Computed properties of MoCo2Pt (Cmmm)

This crystal was modelled from MoRu2Pt (Cmmm; itself made from Ru by substitution) by replacing Ru by Co.

How was it computed?
The geometry is from PBEsol (Quantum ESPRESSO, 50 Ry cutoff) under symmetry constraints. Single-point runs followed with LDA (VASP). Values from the machine-learned potential SevenNet-0 follow a separate relaxation.

Computing times, on virtual CPUs of a shared server
Method | k-points | One run
PBEsol (Quantum ESPRESSO) | 9×9×14 | 3 min on 8 CPUs
LDA (VASP) | 9×9×14 | not given
SevenNet-0 | n/a | under 1 s on 1 CPU
One run is the wall time to compute the 4-atom cell from scratch, at fixed geometry with those k-points, plus any analysis of its bands, orbitals and charges, which differs between methods.

The density of states is a broadened average over interpolated bands, and can be 20% or more from the value at the Fermi level itself. The Fermi velocity is from interpolated bands, which at times puts it 10 to 20% too low. Bulk MoCo2Pt was computed with parallel spins. At its relaxed geometry under PBEsol, one antiparallel start ends about 25 meV per magnetic atom higher, and no other order was tried.

Where are the atoms?
The crystal is orthorhombic, Cmmm (No. 65), with a = 5.305 Å, b = 7.147 Å, c = 2.641 Å. Its sites are Mo 2a (0, 0, 0); Co 4f (1/4, 1/4, 1/2); Pt 2b (0, 1/2, 0).

What does the calculation predict?
Property | Method and value
Formation energy (eV/atom) | PBEsol gives 0.034, SevenNet-0 gives −0.105
Spin moment per atom (μB) | PBEsol gives 0.30, LDA gives 0.21
Volume per atom (Å³) | PBEsol gives 12.52, SevenNet-0 gives 13.05
Bulk modulus (GPa) | SevenNet-0 gives 255
Density of states at E_F (states/eV per atom) | PBEsol gives 1.12, LDA gives 1.22
Mean Fermi velocity (10⁵ m/s) | PBEsol gives 3.3, LDA gives 3.1

It has no band gap in PBEsol, and the states at the Fermi level are mainly Co d and Mo d.

What is known of its stability?
At 0 K, SevenNet-0 finds it unstable, with imaginary vibration at the zone centre (down to 35i cm⁻¹). In PBEsol it is unstable against its elements.